Crystal record: BiIn2GaTe6 (Cm)

BiIn2GaTe6 was modelled from BiIn2SbTe6 (Cm; itself made from Sb2Te3 by substitution) by replacing Sb by Ga.

How was it computed?
VASP relaxed the cell in r2SCAN+D3(BJ), with PBE PAW potentials (Ga_d, In_d, Te, Bi_d), a 450 eV cutoff, Gaussian smearing of 0.1 eV. That geometry also served for the hybrid HSE06+D3(BJ) (VASP). A copy was also relaxed with rev-vdW-DF2 (VASP).

Computing times, on virtual CPUs of a shared Intel Xeon server
Method | k-points | One run
r2SCAN+D3(BJ) (VASP) | 8×5×8 | not given
r2SCAN+D3(BJ) (GPAW) | 8×5×8 | 20 min on 8 CPUs
rev-vdW-DF2 (VASP) | 8×5×8 | not given
HSE06+D3(BJ) (VASP) | 4×3×4 | not given
One run is the wall time to compute the 10-atom cell from scratch, at fixed geometry with those k-points, plus any analysis of its bands, orbitals and charges, which differs between methods.

Spin-orbit coupling is left out of the properties listed below, though the crystal holds Bi and Te.

Where are the atoms?
data_BiIn2GaTe6
_symmetry_space_group_name_H-M 'Cm'
_symmetry_Int_Tables_number 8
_cell_length_a 21.387
_cell_length_b 4.236
_cell_length_c 7.302
_cell_angle_alpha 90
_cell_angle_beta 94.13
_cell_angle_gamma 90
loop_
_atom_site_label
_atom_site_fract_x
_atom_site_fract_y
_atom_site_fract_z
In1 0.4096 0 0.7951
In2 0.1033 0 0.691
Ga1 0.8788 0 0.2446
Te1 0.1789 0 0.3834
Te2 0.3205 0 0.0817
Te3 0.9818 0 0.0598
Te4 0.6745 0 0.8897
Te5 0.8436 0 0.5826
Te6 0.5138 0 0.5683
Bi1 0.595 0 0.2039

What does the calculation predict?
Method | Band gap (eV) | Formation energy (eV/atom) | Volume per atom (Å³) | Harmonic-mean electron mass (m_e)
r2SCAN+D3(BJ) | 0.72 | −0.324 | 32.98 | 0.342
HSE06+D3(BJ) | 0.98 | n/a | n/a | n/a
rev-vdW-DF2 | 0.30 | −0.217 | 32.68 | 0.273

In r2SCAN+D3(BJ) the gap is indirect; the valence edge is mainly Te p; the conduction edge is mainly Te p and In s.